CaRhP (P-6m2)

This crystal was built from CaNiP (P-6m2) by replacing Ni by Rh.

How was it computed?
We optimised the atoms and lattice with plane-wave r2SCAN in our DFT code, keeping the symmetry. For comparison we relaxed it with PBEsol (our DFT code).

Computing times, on virtual CPUs of a shared Intel Xeon server
Method | k-points | One run
r2SCAN (our DFT code) | 12×12×10 | 48 s on 1 CPU
PBEsol (our DFT code) | 12×12×10 | 34 s on 1 CPU
MS2 (GPAW) | 12×12×10 | not given
OFR2 (VASP) | 12×12×10 | not given
HSE06 (our DFT code) | 10×10×8 | 42 s on 4 CPUs
HSE12s (our DFT code) | 10×10×8 | 57 s on 4 CPUs
RPA@r2SCAN (VASP) | n/a | not given
PBEsol+DMFT (w2dynamics) | 18×18×14 | not given
One run is the wall time to compute the 3-atom cell from scratch, at fixed geometry with those k-points, plus any analysis of its bands, orbitals and charges, which differs between methods. The RPA's time for a cell covers about twenty starts of its program, on the primitive cell and several k-meshes, which count as one run. DMFT's k-points and times are for primitive cells, which can have fewer atoms, and one run covers its bands and all the iterations of its loop.

The formation energy's elemental references include orthorhombic P. The plasma energy is the unscreened one, from the bands' slopes on the Fermi surface, which was sampled on a fine grid of its own, and not on the k-mesh. It is not the plasmon's energy, which is shifted by transitions between bands. Among metals that have been measured, Drude fits to optical data mostly come within 10% of such values for simple and noble metals. They are up to about 40% lower for transition metals and their compounds, and lower still for strongly correlated ones. The mean over directions is a root mean square, and can be far from the value in any one direction: here the values in the basal plane and along c differ by a factor of up to 3.0. The product ρλ of resistivity and mean free path follows from the Fermi surface alone, which was sampled on a fine grid of its own, and not on the k-mesh. It assumes one mean free path λ for all electrons, and gives neither ρ nor λ by itself. The smaller it is, the less resistivity a thin film's or wire's surfaces add. As a guide to real films it is rough: among metals that have been measured, fits to resistivity against thickness match it for some, and are larger for most, at times tenfold. The mean over directions is a harmonic one, and can be far from the value in any one direction: here the values in the basal plane and along c differ by a factor of up to 4.7.

Where are the atoms?
The crystal is hexagonal (P-6m2). Its primitive cell in POSCAR format:
CaRhP
1.0
3.9587 0 0
-1.9793 3.4283 0
0 0 4.299
P Ca Rh
1 1 1
Direct
0.6667 0.3333 0.5
0 0 0
0.3333 0.6667 0.5

What does the calculation predict?
Formation energy (eV/atom): r2SCAN gives −1.081, PBEsol gives −0.981
Volume per atom (Å³): r2SCAN gives 19.45, PBEsol gives 19.03
Drude plasma energy (mean over directions), in eV: r2SCAN gives 5.93, PBEsol gives 5.81
Resistivity times mean free path, ρλ (mean over directions), in 10⁻¹⁶ Ω m²: r2SCAN gives 9.8, PBEsol gives 9.9

It has no band gap in r2SCAN. It has none in HSE06 or HSE12s either. Dynamical mean-field theory (PBEsol+DMFT in w2dynamics; U = 4.5 eV and J = 0.67 eV on Rh d; a static U of 2 eV on P p) describes the paramagnet at 600 K. Such results depend on U and J, and some true Mott insulators stay metals. The paramagnet is a Fermi liquid. It has a mass enhancement of 1.1 and no large unscreened d moment.

What is known of its stability?
At 0 K, PBEsol finds an imaginary vibration in a supercell of 144 atoms, which may only come from too few k-points, though PBEsol in the program VASP finds no imaginary vibration at the zone centre. The RPA's numerical error is about 5 meV per atom in a crystal with a clear gap and 15 in one without, or at times three times that, so it doesn't resolve smaller differences. In RPA@r2SCAN (VASP), at the r2SCAN geometry, this crystal's formation energy from the elements is −0.916 eV/atom.